Tetragonal In4GeTe3 from first principles

This crystal was built from In4GeS3 (I4/mmm) by replacing S by Te.

Method
VASP relaxed the cell in r2SCAN, with PBE PAW potentials (Ge_d, In_d, Te), a 520 eV cutoff, Gaussian smearing of 0.1 eV. A copy was also relaxed with PBEsol (VASP) and the machine-learned potential MACE-MPA-0.

Computing times, on virtual CPUs of a shared Intel Xeon server
Method | k-points | One run
r2SCAN (VASP) | 9×9×9 | 2.8 min on 12 CPUs
PBEsol (VASP) | 9×9×9 | 2.4 min on 4 CPUs
MS-PBEl (VASP) | 9×9×9 | 4.9 min on 8 CPUs
HSE06 (VASP) | 8×8×8 | 3.2 h on 16 CPUs
MACE-MPA-0 | n/a | under 1 s on 1 CPU
One run is the wall time to compute the 8-atom cell from scratch, at fixed geometry with those k-points, plus any analysis of its bands, orbitals and charges, which differs between methods. HSE06 (VASP) takes its exact exchange from every second k-point along each axis.

A machine-learned potential finds that this structure, once disturbed, distorts and gains at least 24 meV per atom. The density of states is a broadened average over interpolated bands, and can be 20% or more from the value at the Fermi level itself.

Structure
Tetragonal, I4/mmm (No. 139), with a = 6.103 Å, c = 12.191 Å
Te 2b (0, 0, 1/2), 4d (0, 1/2, 1/4)
Ge 2a (0, 0, 0)
In 4c (0, 1/2, 0), 4e (0, 0, 0.2318)

Stability
At 0 K, MACE-MPA-0 finds it unstable, with imaginary vibration at the zone centre (down to 26i cm⁻¹).

Properties
Property | Method and value
Formation energy (eV/atom) | r2SCAN gives −0.222, PBEsol gives −0.145, MACE-MPA-0 gives −0.170
Volume per atom (Å³) | r2SCAN gives 28.38, PBEsol gives 27.55, MACE-MPA-0 gives 29.40
Bulk modulus (GPa) | MACE-MPA-0 gives 39
Density of states at E_F (states/eV per atom) | r2SCAN gives 0.30, PBEsol gives 0.34

It has no band gap in r2SCAN, and the states at the Fermi level are mainly In s, Te p and In p. It has none in HSE06 either.